Relaxed structures from a DFT study of interstitial Mg in As2Te3 (C2/m)

They can include metastable forms and reference structures, such as a clean host or a free molecule. Learned potentials proposed many of the starting structures, and made any amorphous part.

A periodic cell (As20MgTe30, charge +2), relaxed in r2SCAN+rVV10:
51
Lattice="-0.8559 0 9.9521 7.3066 -10.0542 0.0239 7.3066 10.0542 0.0239" pbc="T T T"
Te 5.49 -6.051 0.344
Te 5.49 -1.995 0.35
Te 5.34 6.031 0.346
Te 12.641 0.01 0.421
Te 5.34 2 0.399
As 10.03 -4.023 1.246
As 3.015 -2.056 1.373
As 10.108 0.119 1.437
As 2.802 1.891 1.408
As 10.323 4.071 1.397
Te 7.364 -4.022 2.652
Te 7.566 7.964 2.749
Te 7.379 -8.063 2.755
Te 7.388 0.019 2.77
Te 7.572 4.095 2.762
Mg 5.348 6.027 3.268
Te 3.829 -4.021 3.368
Te 3.58 0.001 3.449
Te 10.826 -1.868 3.476
Te 10.9 2.01 3.469
Te 3.519 3.868 3.455
As 8.32 -5.989 4.205
As 8.325 -2.063 4.213
As 1.089 -0.009 4.229
As 8.414 2.014 4.265
As 8.703 6.034 4.292
As 5.333 -6.037 5.768
As 5.337 -2.008 5.772
As 12.558 -0.006 5.777
As 5.265 2.015 5.761
As 5.169 6.03 5.993
Te 9.96 -4.025 6.649
Te 2.853 -2.011 6.593
Te 2.783 1.982 6.636
Te 10.155 4.021 6.617
Te 10.077 0.023 6.66
Te 6.29 -8.076 7.252
Te 6.331 -4.025 7.261
Te 6.301 0.024 7.26
Te 6.25 3.985 7.309
Te 6.245 8.078 7.302
As 3.638 -4.021 8.506
As 10.818 -1.896 8.59
As 3.625 0.012 8.559
As 10.922 1.998 8.582
As 3.511 3.904 8.564
Te 8.305 -6.081 9.61
Te 8.305 -1.965 9.613
Te 1.09 -0.084 9.591
Te 8.393 2.092 9.62
Te 8.438 6.032 9.629

A periodic cell (As20MgTe30), relaxed in r2SCAN+rVV10:
51
Lattice="-0.8559 0 9.9521 7.3066 -10.0542 0.0239 7.3066 10.0542 0.0239" pbc="T T T"
Te 5.397 -1.959 0.303
Te 5.345 2.076 0.327
Te 5.432 -6.014 0.408
Te 5.337 6.054 0.445
Te 12.676 -0.002 0.578
As 10.076 -0.021 1.337
As 10.156 4.031 1.321
As 2.885 -2.069 1.373
As 2.865 2.03 1.413
As 10.116 -3.914 1.549
Te 7.324 0.124 2.52
Te 7.364 -3.838 2.584
Te 7.444 4.133 2.665
Te 7.537 7.968 2.836
Te 7.552 -8.128 2.97
Te 3.706 -4.06 3.34
Te 10.828 2.023 3.267
Te 3.727 4.099 3.343
Te 3.74 -0.013 3.351
Te 10.749 -1.897 3.494
As 8.206 -1.847 4.111
As 8.331 2.057 4.085
As 1.318 -0.14 4.324
As 8.536 5.969 4.293
As 8.816 -6.452 4.617
Mg 6.243 -5.008 4.815
As 5.125 -7.24 5.48
As 5.136 2.158 5.643
As 5.228 -1.805 5.694
As 5.397 6.113 5.833
As 12.906 0.152 6.036
Te 2.579 2.057 6.53
Te 10.188 -3.874 6.629
Te 2.757 -2.029 6.591
Te 10.355 0.015 6.623
Te 10.283 3.879 6.594
Te 6.148 0.217 7.146
Te 6.388 -3.676 7.189
Te 6.236 4.015 7.227
Te 6.457 7.942 7.44
Te 6.523 -8.052 7.672
As 3.722 -4.137 8.381
As 10.989 -1.928 8.623
As 3.505 4.231 8.617
As 3.556 -0.093 8.675
As 10.993 1.984 8.689
Te 8.396 -1.926 9.526
Te 8.4 2.025 9.544
Te 8.419 6.013 9.512
Te 8.316 -5.925 9.719
Te 1.011 -0.023 9.699

A periodic cell (As20MgTe30, charge +1, atomic moments summing to 0.6 μB), relaxed in r2SCAN+rVV10:
51
Lattice="-0.8559 0 9.9521 7.3066 -10.0542 0.0239 7.3066 10.0542 0.0239" pbc="T T T"
Te 5.482 -6.049 0.36
Te 5.482 -1.99 0.362
Te 12.687 -0.002 0.447
Te 5.382 2.01 0.427
Te 5.378 6.033 0.366
As 10.034 -4.022 1.155
As 3 -2.054 1.376
As 10.156 0.084 1.44
As 2.851 1.927 1.414
As 10.305 4.065 1.4
Te 7.283 -4.024 2.512
Te 7.334 -8.063 2.666
Te 7.333 0.016 2.677
Te 7.525 4.11 2.765
Te 7.522 7.95 2.756
Mg 5.275 6.029 3.261
Te 3.783 -4.022 3.383
Te 3.534 0.012 3.448
Te 10.747 -1.883 3.525
Te 10.843 1.996 3.473
Te 3.435 3.886 3.505
As 8.197 -5.967 4.089
As 8.202 -2.081 4.092
As 1.02 0.03 4.171
As 8.332 1.977 4.204
As 8.65 6.035 4.285
As 5.405 -6.018 5.792
As 5.409 -2.026 5.797
As 12.673 0.025 5.803
As 5.372 1.985 5.782
As 5.393 6.032 6.018
Te 10.18 -4.026 6.615
Te 2.909 -1.999 6.582
Te 10.172 0.014 6.646
Te 2.872 2.002 6.621
Te 10.214 4.014 6.605
Te 6.37 -8.044 7.254
Te 6.387 -4.024 7.28
Te 6.377 0.005 7.257
Te 6.38 3.928 7.318
Te 6.377 8.139 7.316
As 3.652 -4.019 8.513
As 10.899 -1.913 8.546
As 3.597 3.92 8.525
As 3.658 0.029 8.555
As 10.957 1.983 8.583
Te 8.365 -6.084 9.533
Te 8.361 -1.964 9.533
Te 1.129 -0.051 9.584
Te 8.428 2.058 9.61
Te 8.448 6.031 9.609

A periodic cell (As20MgTe30, charge +2), relaxed in r2SCAN+rVV10:
51
Lattice="-0.8559 0 9.9521 7.3066 -10.0542 0.0239 7.3066 10.0542 0.0239" pbc="T T T"
Mg 7.312 -4.022 0.029
Te 5.325 -6.085 0.411
Te 5.327 -1.956 0.411
Te 12.705 0.01 0.381
Te 5.401 2.009 0.355
Te 5.463 6.028 0.353
As 10.188 0.042 1.444
As 2.886 1.965 1.417
As 10.346 -4.024 1.489
As 2.774 -2.025 1.469
As 10.082 4.036 1.502
Te 7.47 -8.021 2.71
Te 7.47 -0.023 2.709
Te 7.436 4.009 2.745
Te 7.436 8.058 2.745
Te 7.395 -4.024 2.966
Te 3.572 -4.021 3.415
Te 10.974 -2.004 3.396
Te 3.605 -0.01 3.405
Te 10.903 2.021 3.435
Te 3.674 4.015 3.368
As 1.115 0.033 4.201
As 8.414 1.976 4.227
As 8.52 -6.097 4.262
As 8.513 -1.95 4.26
As 8.408 6.034 4.255
As 5.241 -6.096 5.743
As 5.246 -1.947 5.742
As 5.349 6.035 5.744
As 12.647 0.035 5.799
As 5.347 1.977 5.776
Te 10.186 -4.017 6.586
Te 2.785 -2.004 6.605
Te 10.158 -0.01 6.597
Te 2.856 2.021 6.563
Te 10.084 4.016 6.631
Te 6.358 -4.023 7.04
Te 6.288 -8.023 7.295
Te 6.291 -0.023 7.295
Te 6.323 4.01 7.256
Te 6.319 8.057 7.258
As 3.416 -4.028 8.516
As 10.982 -2.024 8.534
As 3.675 4.033 8.496
As 3.57 0.042 8.559
As 10.871 1.966 8.583
Te 8.434 -6.088 9.589
Te 8.431 -1.956 9.589
Te 1.051 0.007 9.618
Te 8.357 2.006 9.646
Te 8.296 6.029 9.648

A periodic cell (As20MgTe30), relaxed in r2SCAN+rVV10:
51
Lattice="-0.8559 0 9.9521 7.3066 -10.0542 0.0239 7.3066 10.0542 0.0239" pbc="T T T"
Te 5.366 -2.023 0.349
Te 5.337 1.972 0.303
Te 5.268 5.989 0.342
Te 5.376 -6.034 0.446
Te 12.653 -0.047 0.416
As 10.069 -0.009 1.257
As 10.105 4.045 1.286
As 10.062 -4.077 1.359
As 2.823 1.949 1.379
As 2.957 -2.126 1.455
Te 7.358 -0.04 2.675
Te 7.384 4.01 2.659
Te 7.513 -8.059 2.813
Te 7.38 -4.041 2.819
Te 7.458 8.024 2.836
Te 10.838 1.986 3.19
Te 10.783 -2.03 3.276
Te 3.707 -0.03 3.339
Te 3.651 4.046 3.333
Te 3.58 -4.119 3.399
As 8.398 1.977 4.129
As 8.333 -1.987 4.229
As 8.405 5.932 4.235
As 8.526 -6.034 4.286
As 1.297 0.049 4.292
Mg 12.892 -1.295 4.945
As 12.521 1.237 5.358
As 5.198 1.91 5.717
As 5.306 -2.037 5.802
As 5.263 5.815 5.806
As 5.595 -6.184 5.969
Te 10.401 0.095 6.473
Te 2.699 1.957 6.547
Te 10.073 -4.021 6.604
Te 2.791 -2.099 6.579
Te 10.336 3.997 6.564
Te 6.25 -0.016 7.246
Te 6.21 3.835 7.263
Te 6.364 7.742 7.321
Te 6.386 -3.897 7.389
Te 6.533 -8.049 7.606
As 3.649 -4.097 8.519
As 10.972 -2.046 8.509
As 3.512 -0.068 8.54
As 11.008 1.974 8.574
As 3.493 3.982 8.558
Te 8.323 -2.021 9.492
Te 8.408 2.011 9.452
Te 8.375 6.005 9.539
Te 8.27 -6.073 9.63
Te 1.026 -0.078 9.639

A periodic cell (As20MgTe30), relaxed in r2SCAN+rVV10:
51
Lattice="-0.8559 0 9.9521 7.3066 -10.0542 0.0239 7.3066 10.0542 0.0239" pbc="T T T"
Te 5.314 -6.015 0.158
Te 5.328 -1.978 0.383
Te 12.602 0.013 0.423
Te 5.378 2.047 0.374
Te 5.382 6.014 0.399
As 10.068 4.039 1.139
As 2.719 -1.925 1.38
As 9.956 -0.055 1.402
As 10.182 -4.04 1.508
As 2.873 2.071 1.462
Te 7.588 -8.067 2.948
Te 7.572 -4.022 2.886
Te 7.489 -0.007 2.864
Te 7.561 8.066 2.925
Te 7.561 4.041 3.072
Te 3.792 -0.035 3.329
Te 3.769 4.034 3.348
Te 3.844 -3.87 3.422
Te 11.017 -1.962 3.373
As 5.387 -6.075 3.486
Te 11.102 1.855 3.475
As 8.528 -1.919 4.307
As 8.652 -6.022 4.406
As 1.353 -0.081 4.364
As 8.737 5.935 4.521
As 8.773 2.27 4.649
As 5.26 -1.906 5.751
As 12.59 -0.084 5.807
As 5.134 2.058 5.784
As 5.154 6.024 5.797
Mg 5.115 -6.032 6.028
Te 9.701 4.028 6.52
Te 2.739 -1.936 6.588
Te 10.068 -0.077 6.635
Te 2.657 2.034 6.646
Te 9.982 -4.004 6.668
Te 6.262 -8.216 7.305
Te 6.261 -3.832 7.274
Te 6.179 0.1 7.277
Te 6.083 4.032 7.34
Te 6.216 7.966 7.302
As 3.675 -3.814 8.559
As 3.528 0.058 8.616
As 10.931 1.841 8.554
As 3.483 4.055 8.587
As 10.856 -2.024 8.672
Te 8.306 1.994 9.583
Te 8.328 6.066 9.585
Te 8.276 -6.02 9.746
Te 8.291 -2.031 9.686
Te 0.974 0.026 9.678

A periodic cell (As40MgTe60, charge +2), relaxed in r2SCAN+rVV10:
101
Lattice="-14.6132 0 -0.0479 -6.4507 10.0542 -9.9761 -6.4507 -10.0542 -9.9761" pbc="T T T"
Te -14.803 0.003 -19.61
As -17.343 0.017 -18.514
Te -12.641 -2.007 -17.068
Te -19.93 -0.003 -17.055
Te -12.661 2.013 -17.07
Te -16.399 -2.016 -16.593
Te -23.74 -0.01 -16.642
Te -16.404 1.993 -16.556
As -18.838 -2.025 -15.553
As -11.567 0.003 -15.555
As -11.614 4.052 -15.569
As -11.56 -4.017 -15.548
As -18.844 1.981 -15.524
As -15.082 -4.024 -14.393
As -22.384 -2.008 -14.401
As -15.066 0.025 -14.384
As -22.405 2.004 -14.375
As -15.046 4.028 -14.362
Te -17.519 -4.025 -13.364
Te -17.505 4.026 -13.363
Te -10.214 -6.028 -13.329
Te -10.213 -2.018 -13.328
Te -17.516 0.004 -13.344
Te -10.231 1.996 -13.298
Te -10.247 6.031 -13.311
Te -14.013 -6.048 -12.863
Te -21.299 -4.027 -12.906
Te -14.011 -2.002 -12.863
Te -21.31 -0.014 -12.871
Te -13.992 2.008 -12.834
Te -21.273 3.965 -12.791
Te -13.976 6.03 -12.835
As -16.604 -6.119 -11.473
As -16.607 -1.931 -11.474
As -9.304 -8.072 -11.402
As -9.258 -4.026 -11.422
As -9.303 0.021 -11.399
As -16.585 2.047 -11.383
As -16.614 6.031 -11.397
As -9.339 4.005 -11.319
As -9.339 8.051 -11.317
Te -19.16 -6.048 -10.379
Te -19.161 -2.001 -10.379
Te -19.162 2.035 -10.359
Te -11.828 -8.023 -10.28
Te -11.792 -4.025 -10.299
Te -11.827 -0.031 -10.28
Te -11.857 4.008 -10.269
Te -19.157 6.032 -10.349
Te -11.858 8.049 -10.266
Te -15.658 -8.067 -9.672
Te -8.279 -6.042 -9.68
Te -15.626 -4.023 -9.739
Te -8.279 -2.003 -9.678
Te -15.658 0.023 -9.67
Te -15.654 4.036 -9.653
Te -15.655 8.034 -9.652
Te -8.351 2.009 -9.631
Te -8.35 6.033 -9.621
As -18.262 -4.022 -8.783
As -18.219 -8.114 -8.645
As -10.761 -6.014 -8.612
As -10.762 -2.03 -8.612
As -18.217 0.078 -8.642
As -18.21 4.047 -8.585
As -18.208 8.027 -8.585
As -10.893 1.994 -8.539
As -10.883 6.033 -8.525
Te -13.394 -6.016 -7.102
Te -6.199 -4.02 -7.144
Te -13.398 -2.029 -7.099
Te -6.213 0.004 -7.092
Te -13.482 2.013 -7.081
Te -6.189 4.025 -7.091
Te -13.476 6.033 -7.093
Mg -15.536 -4.022 -6.835
Te -17.29 2.023 -6.666
Te -17.285 6.033 -6.664
Te -17.324 -6.187 -6.616
Te -9.824 -4.024 -6.624
Te -17.326 -1.857 -6.618
Te -9.957 0.014 -6.581
Te -9.951 4.022 -6.618
As -5.166 -2.034 -5.594
As -5.116 2.014 -5.577
As -12.39 4.036 -5.578
As -12.216 -4.019 -5.539
As -12.395 0.033 -5.547
As -8.597 -2.025 -4.388
As -15.963 -0.002 -4.403
As -8.618 1.978 -4.408
As -15.932 4.009 -4.425
As -15.887 -4.027 -4.14
Te -11.057 -2.018 -3.389
Te -11.07 2 -3.37
Te -3.788 0.009 -3.321
Te -7.545 -0.003 -2.858
Te -14.86 2.014 -2.897
Te -14.825 -1.961 -2.82
As -10.137 -0.037 -1.408
Te -12.714 -0.025 -0.384

A periodic cell (As40MgTe60), relaxed in r2SCAN+rVV10:
101
Lattice="-14.6132 0 -0.0479 -6.4507 10.0542 -9.9761 -6.4507 -10.0542 -9.9761" pbc="T T T"
Te -14.828 0.033 -19.623
As -17.414 -0.036 -18.648
Te -20.009 -0.011 -17.171
Te -12.672 -2.058 -17.074
Te -12.642 1.939 -16.942
Te -16.551 2.021 -16.845
Te -16.434 -1.906 -16.609
Te -23.751 -0.033 -16.639
As -18.931 2.006 -15.695
As -11.58 -4.032 -15.568
As -18.885 -1.957 -15.601
As -11.556 -0.142 -15.503
As -11.38 3.692 -15.302
As -22.415 -1.994 -14.389
As -22.413 2.035 -14.442
As -15.223 2.864 -14.44
As -15.039 -3.978 -14.313
As -14.834 0.208 -14.051
Te -10.317 1.993 -13.408
Te -10.231 -5.995 -13.309
Te -17.52 -3.944 -13.334
Te -10.256 -2.005 -13.333
Te -17.362 0.039 -13.254
Te -17.397 3.875 -13.343
Te -10.229 6.062 -13.302
Te -21.323 -3.98 -12.859
Te -21.353 0.047 -12.906
Te -21.325 4.015 -12.906
Te -14.028 -6.004 -12.835
Te -13.919 -2.138 -12.738
Te -13.896 6.307 -12.743
Te -13.768 1.955 -12.333
As -16.519 5.99 -11.506
As -9.347 -8.046 -11.415
As -16.671 -5.984 -11.393
As -9.37 -4.038 -11.362
As -16.546 -1.974 -11.402
As -9.315 8.068 -11.397
As -9.316 -0.065 -11.28
As -9.331 4.106 -11.339
As -16.566 1.987 -11.233
Te -11.912 -8.023 -10.377
Te -19.122 6.003 -10.392
Te -19.191 -6.001 -10.315
Te -11.895 -3.951 -10.322
Te -19.108 -1.968 -10.349
Te -19.119 2.008 -10.301
Te -11.867 8.039 -10.328
Te -11.871 -0.018 -10.222
Te -11.851 4.085 -10.248
Te -15.712 -8.016 -9.657
Te -15.678 8.07 -9.674
Te -8.393 -6.023 -9.637
Te -15.655 -4.044 -9.623
Te -8.359 -1.964 -9.629
Te -8.368 2.03 -9.629
Te -15.625 4.074 -9.596
Te -8.343 6.046 -9.643
Te -15.634 -0.037 -9.52
As -18.236 -8.059 -8.573
As -10.961 -6.04 -8.633
As -18.168 -4.001 -8.601
As -18.178 4.065 -8.608
As -18.203 8.013 -8.624
As -10.929 -1.987 -8.525
As -18.185 -0.005 -8.547
As -10.897 2.058 -8.529
As -10.865 6.119 -8.497
Te -6.263 -3.819 -7.293
Te -13.542 -5.986 -7.115
Te -6.215 0.086 -7.104
Te -13.501 2.044 -7.052
Te -6.207 4.033 -7.106
Te -13.479 6.093 -7.098
Te -13.465 -2.053 -7.027
Te -17.286 6.052 -6.654
Te -17.266 -6.043 -6.634
Te -9.982 -4.054 -6.648
Te -17.333 -2.004 -6.62
Te -9.982 0.022 -6.597
Te -17.278 2.038 -6.593
Te -9.979 4.073 -6.612
As -5.215 -1.969 -5.654
As -5.137 2.054 -5.583
As -12.401 4.059 -5.555
As -12.362 -4.062 -5.515
As -12.398 0.028 -5.542
Mg -7.595 -5.01 -5.19
As -15.948 -4.013 -4.405
As -15.968 0.028 -4.437
As -8.673 2.086 -4.376
As -15.949 4.059 -4.406
As -8.569 -1.857 -4.313
Te -11.058 -2.019 -3.37
Te -11.134 2.059 -3.378
Te -3.786 0.008 -3.339
Te -14.876 -1.997 -2.902
Te -14.898 2.031 -2.897
Te -7.583 0.145 -2.832
As -10.203 0.024 -1.392
Te -12.74 0.004 -0.344

A periodic cell (As40MgTe60, charge +2), relaxed in r2SCAN+rVV10:
101
Lattice="-14.6132 0 -0.0479 -6.4507 10.0542 -9.9761 -6.4507 -10.0542 -9.9761" pbc="T T T"
Te -14.818 -0.018 -19.637
As -17.356 -0.018 -18.556
Te -12.648 -2.014 -17.105
Te -19.956 -0.019 -17.097
Te -12.636 1.991 -17.088
Te -16.415 -2.013 -16.609
Te -23.721 -0.006 -16.627
Te -16.445 2.012 -16.606
As -11.577 -4.017 -15.597
As -18.863 -2.014 -15.589
As -11.577 -0.01 -15.59
As -18.88 1.987 -15.572
As -11.526 3.976 -15.563
As -15.087 -4.027 -14.426
As -22.438 -1.963 -14.41
As -15.086 0.024 -14.402
As -22.387 2.023 -14.382
As -15.103 4.026 -14.386
Te -17.507 -4.024 -13.366
Te -17.52 -0.001 -13.368
Te -17.552 4.023 -13.365
Te -10.249 -6.039 -13.315
Te -10.252 -2.01 -13.317
Te -10.244 2.019 -13.347
Te -10.236 6.033 -13.343
Te -21.251 -4.022 -12.998
Te -14.007 -6.049 -12.887
Te -14.015 -2.001 -12.886
Te -21.329 0.022 -12.885
Te -14.01 2.031 -12.878
Te -21.316 4.027 -12.868
Te -14.022 6.032 -12.87
As -16.56 -6.047 -11.476
As -9.479 -4.033 -11.451
As -16.56 -2.004 -11.479
As -9.35 -8.117 -11.41
As -9.349 0.059 -11.41
As -16.61 2.029 -11.418
As -9.331 4.045 -11.38
As -16.619 6.033 -11.436
As -9.329 8.015 -11.377
Te -19.124 -6.126 -10.391
Te -19.124 -1.923 -10.385
Te -11.874 -8.068 -10.305
Te -11.903 -4.026 -10.297
Te -11.876 0.02 -10.307
Te -19.149 2.03 -10.336
Te -11.865 4.034 -10.311
Te -19.158 6.034 -10.344
Te -11.864 8.028 -10.308
Mg -6.45 -4.021 -9.974
Te -15.638 -8.062 -9.69
Te -15.612 -4.017 -9.702
Te -15.639 0.025 -9.693
Te -8.368 2.03 -9.664
Te -15.651 4.038 -9.692
Te -8.358 6.033 -9.653
Te -15.649 8.032 -9.688
Te -8.391 -6.12 -9.614
Te -8.391 -1.917 -9.607
As -18.166 -8.101 -8.588
As -18.164 0.074 -8.589
As -10.906 2.031 -8.583
As -18.185 4.052 -8.62
As -10.897 6.033 -8.562
As -18.184 8.022 -8.617
As -10.954 -6.038 -8.519
As -18.035 -4.01 -8.546
As -10.956 -1.996 -8.521
Te -13.5 -6.043 -7.112
Te -13.509 -1.993 -7.11
Te -6.19 0.028 -7.116
Te -13.509 2.034 -7.123
Te -6.199 4.033 -7.133
Te -13.495 6.035 -7.127
Te -6.263 -4.02 -7
Te -17.262 -6.033 -6.681
Te -17.265 -2.005 -6.684
Te -17.275 2.021 -6.651
Te -17.278 6.033 -6.655
Te -10.007 -4.018 -6.632
Te -10.001 0.001 -6.631
Te -9.966 4.024 -6.633
As -12.428 -4.016 -5.572
As -5.083 -1.958 -5.595
As -12.436 0.03 -5.597
As -5.133 2.029 -5.62
As -12.416 4.029 -5.615
As -15.938 -4.025 -4.401
As -8.649 -2.017 -4.407
As -15.93 -0.017 -4.402
As -8.628 1.982 -4.425
As -15.98 3.97 -4.427
Te -11.099 -2.011 -3.389
Te -3.788 -0.009 -3.371
Te -11.063 2.011 -3.391
Te -14.864 -2.022 -2.889
Te -7.555 -0.022 -2.899
Te -14.873 1.983 -2.907
As -10.158 -0.018 -1.438
Te -12.696 -0.018 -0.357

A periodic cell (As20MgTe30, charge +2), relaxed in r2SCAN+rVV10:
51
Lattice="-0.8559 0 9.9521 7.3066 -10.0542 0.0239 7.3066 10.0542 0.0239" pbc="T T T"
Te 5.309 -6.166 0.269
Te 5.479 -2.125 0.274
Te 12.623 -0.027 0.386
Te 5.457 1.972 0.41
Te 5.401 6.102 0.383
As 2.955 -2.099 1.283
As 2.905 2.11 1.342
As 10.074 3.986 1.336
As 10.117 0.017 1.398
As 10.153 -3.998 1.482
Te 7.463 -4.377 2.51
Te 7.611 -8.226 2.805
Te 7.49 4.117 2.77
Te 7.611 8.044 2.839
Te 7.482 0.021 2.896
Te 3.738 -4.143 3.272
Te 10.929 1.99 3.297
Te 11.011 -2.059 3.354
Te 3.88 0.023 3.438
Te 3.706 3.986 3.388
As 8.501 -6.143 4.198
As 1.33 -0.079 4.321
As 8.494 2.128 4.253
As 8.618 6.043 4.321
As 8.753 -1.605 4.559
Mg 6.375 -3.313 4.755
As 4.798 -1.388 5.468
As 12.389 -0.138 5.64
As 5.24 -6.245 5.741
As 5.283 2.188 5.745
As 5.265 6.01 5.731
Te 9.81 -0.078 6.479
Te 2.589 -2.02 6.631
Te 10.044 3.943 6.568
Te 10.104 -4.128 6.661
Te 2.833 2.055 6.67
Te 6.255 0.078 7.103
Te 6.127 -8.304 7.157
Te 6.18 8.062 7.175
Te 6.346 -4.384 7.28
Te 6.335 4.104 7.281
As 3.663 -4.036 8.432
As 10.824 -2.108 8.643
As 3.625 0.109 8.623
As 10.815 2.026 8.622
As 3.653 4.056 8.588
Te 8.425 -6.142 9.609
Te 8.294 -2.125 9.641
Te 1.126 -0.004 9.632
Te 8.26 1.934 9.59
Te 8.398 6.077 9.566

A periodic cell (As20MgTe30, charge +2), relaxed in r2SCAN+rVV10:
51
Lattice="-0.8559 0 9.9521 7.3066 -10.0542 0.0239 7.3066 10.0542 0.0239" pbc="T T T"
Te 5.473 -5.919 0.316
Te 5.31 -1.916 0.333
Te 5.321 2.014 0.347
Te 12.779 0.051 0.436
Te 5.358 5.969 0.428
As 10.251 4.111 1.339
As 2.784 -2.056 1.364
As 10.234 -0.07 1.403
As 2.814 1.92 1.357
As 10.093 -4.043 1.548
Te 7.39 -3.666 2.631
Te 7.426 7.946 2.705
Te 7.595 0.212 2.822
Te 7.564 3.991 2.796
Te 7.483 -8.121 2.9
Te 3.656 -3.924 3.318
Te 3.607 -0.025 3.285
Te 3.812 4.03 3.336
Te 10.995 -1.971 3.458
Te 11.208 2.04 3.504
As 8.48 -1.849 4.244
As 1.158 -0.18 4.214
As 8.634 2.115 4.342
As 8.494 6.025 4.258
As 8.899 -6.583 4.536
Mg 6.926 -4.886 5.026
As 4.884 -6.562 5.453
As 5.127 2.106 5.655
As 5.234 6.018 5.723
As 5.275 -1.859 5.759
As 12.582 -0.174 5.78
Te 2.76 -1.981 6.544
Te 2.557 2.026 6.497
Te 10.079 -3.924 6.683
Te 10.138 -0.013 6.718
Te 9.969 4.041 6.655
Te 6.269 -8.118 7.097
Te 6.16 0.202 7.18
Te 6.187 3.993 7.192
Te 6.309 7.938 7.276
Te 6.356 -3.664 7.392
As 3.656 -4.046 8.46
As 10.964 -2.047 8.639
As 3.52 -0.086 8.595
As 10.937 1.934 8.635
As 3.497 4.108 8.663
Te 0.974 0.045 9.556
Te 8.429 2.015 9.644
Te 8.389 5.962 9.568
Te 8.277 -5.92 9.692
Te 8.441 -1.914 9.683

A periodic cell (As40MgTe60), relaxed in r2SCAN+rVV10:
101
Lattice="-14.6132 0 -0.0479 -6.4507 10.0542 -9.9761 -6.4507 -10.0542 -9.9761" pbc="T T T"
Te -14.809 -0.015 -19.616
As -17.357 -0.004 -18.55
Te -12.603 -2.028 -17.075
Te -19.942 -0.015 -17.105
Te -12.661 1.988 -17.13
Te -23.724 -0.008 -16.671
Te -16.366 -2.003 -16.61
Te -16.423 1.997 -16.629
As -18.803 -1.972 -15.562
As -11.565 -0.011 -15.621
As -18.873 2.018 -15.614
As -11.617 4.008 -15.635
As -11.422 -4.05 -15.425
As -15.092 -4.029 -14.391
As -15.093 -0.025 -14.42
As -22.379 2.024 -14.4
As -15.105 4 -14.444
As -22.308 -1.962 -14.337
Mg -22.276 -6.05 -13.828
Te -10.406 -6.015 -13.392
Te -17.545 -4.007 -13.367
Te -17.53 -0.028 -13.39
Te -17.553 4.005 -13.431
Te -10.172 -1.977 -13.313
Te -10.211 2.017 -13.315
Te -10.213 6.005 -13.318
Te -14.001 -2.017 -12.877
Te -21.293 0.083 -12.871
Te -14.035 2.007 -12.893
Te -21.291 4.014 -12.899
Te -14.038 6.002 -12.906
Te -14.075 -6.038 -12.84
Te -21.174 -3.776 -12.734
As -16.63 -6.03 -11.459
As -16.6 1.978 -11.475
As -16.601 6.01 -11.513
As -9.27 -8.146 -11.383
As -16.572 -1.985 -11.407
As -9.311 0.053 -11.38
As -9.309 4.023 -11.405
As -9.301 7.986 -11.382
As -9.228 -3.891 -11.319
Te -19.193 -6.047 -10.353
Te -19.153 -1.996 -10.359
Te -19.192 1.999 -10.381
Te -19.172 6.031 -10.387
Te -11.833 -8.09 -10.323
Te -11.826 -3.986 -10.311
Te -11.837 0.028 -10.305
Te -11.822 4.017 -10.292
Te -11.832 8.001 -10.313
Te -15.696 4.014 -9.818
Te -15.649 -8.044 -9.707
Te -8.33 -6.042 -9.668
Te -15.649 -4.034 -9.69
Te -15.641 0.018 -9.702
Te -15.627 8.01 -9.729
Te -8.343 -1.991 -9.61
Te -8.309 2.018 -9.641
Te -8.306 6.016 -9.648
As -18.273 4.022 -8.758
As -18.309 -0.079 -8.677
As -18.206 8.108 -8.7
As -18.185 -8.029 -8.636
As -10.867 -6.035 -8.635
As -18.185 -4.048 -8.615
As -10.92 -2.007 -8.554
As -10.821 2.016 -8.571
As -10.822 6.039 -8.567
Te -6.216 -4.048 -7.161
Te -13.509 -6.037 -7.136
Te -13.473 -2.001 -7.105
Te -6.178 -0.021 -7.134
Te -13.405 2.003 -7.071
Te -13.403 6.04 -7.086
Te -6.108 4.042 -6.926
Te -17.314 -6.043 -6.703
Te -9.963 -4.031 -6.652
Te -17.317 -2.018 -6.693
Te -17.237 1.939 -6.669
Te -17.197 6.096 -6.696
Te -9.901 -0.022 -6.631
Te -9.86 4.019 -6.63
As -15.56 3.98 -6.402
As -5.18 -2.006 -5.676
As -12.404 -4.048 -5.618
As -12.332 -0.037 -5.559
As -12.256 4.031 -5.531
As -4.901 2.227 -5.278
As -8.646 -2.014 -4.467
As -15.937 -4.057 -4.43
As -15.854 -0.07 -4.36
As -8.636 2.007 -4.423
Te -11.081 -2.007 -3.43
Te -11.086 1.988 -3.398
Te -3.724 -0.047 -3.344
Te -14.843 -2.118 -2.9
Te -7.552 -0.019 -2.917
Te -14.72 1.733 -2.755
As -10.115 -0.024 -1.46
Te -12.69 -0.041 -0.381
